Crystal record: TiTaNb3 (Fmm2)

This crystal was derived from TiTaW3 (Fmm2; itself made from W by substitution) by replacing W by Nb.

r2SCAN: meta-GGA DFT (VASP), gave the structure
PBEsol: plane-wave DFT (VASP), relaxed for itself
MACE-MPA-0: machine-learned potential, relaxed for itself

Computing times, on virtual CPUs of a shared AMD EPYC server
Method | k-points | One run
r2SCAN (VASP) | 14×14×14 | 4.2 min on 12 CPUs
PBEsol (VASP) | 14×14×14 | 3.6 min on 6 CPUs
mBEEF (VASP) | 14×14×14 | 14 min on 6 CPUs
MACE-MPA-0 | n/a | under 1 s on 1 CPU
One run is the wall time to compute the 5-atom cell from scratch, at fixed geometry with those k-points, plus any analysis of its bands, orbitals and charges, which differs between methods.

The density of states is a broadened average over interpolated bands, and can be 20% or more from the value at the Fermi level itself.

data_TiTaNb3
_symmetry_space_group_name_H-M 'Fmm2'
_symmetry_Int_Tables_number 42
_cell_length_a 3.304
_cell_length_b 4.625
_cell_length_c 23.352
_cell_angle_alpha 90
_cell_angle_beta 90
_cell_angle_gamma 90
loop_
_atom_site_label
_atom_site_fract_x
_atom_site_fract_y
_atom_site_fract_z
Ti1 0 0 0.8002
Ta1 0 0 0.9993
Nb1 0 0 0.6004
Nb2 0 0 0.2011
Nb3 0 0 0.3991

At 0 K, MACE-MPA-0 finds it unstable, with imaginary vibration in a supercell of 80 atoms (down to 55i cm⁻¹).

Property | Method and value
Formation energy (eV/atom) | r2SCAN gives 0.020, PBEsol gives 0.016, MACE-MPA-0 gives 0.019
Volume per atom (Å³) | r2SCAN gives 17.84, PBEsol gives 17.30, MACE-MPA-0 gives 18.04
Bulk modulus (GPa) | MACE-MPA-0 gives 148
Density of states at E_F (states/eV per atom) | r2SCAN gives 1.50, PBEsol gives 1.59

It has no band gap in r2SCAN, and the states at the Fermi level are mainly Nb d and Ti d.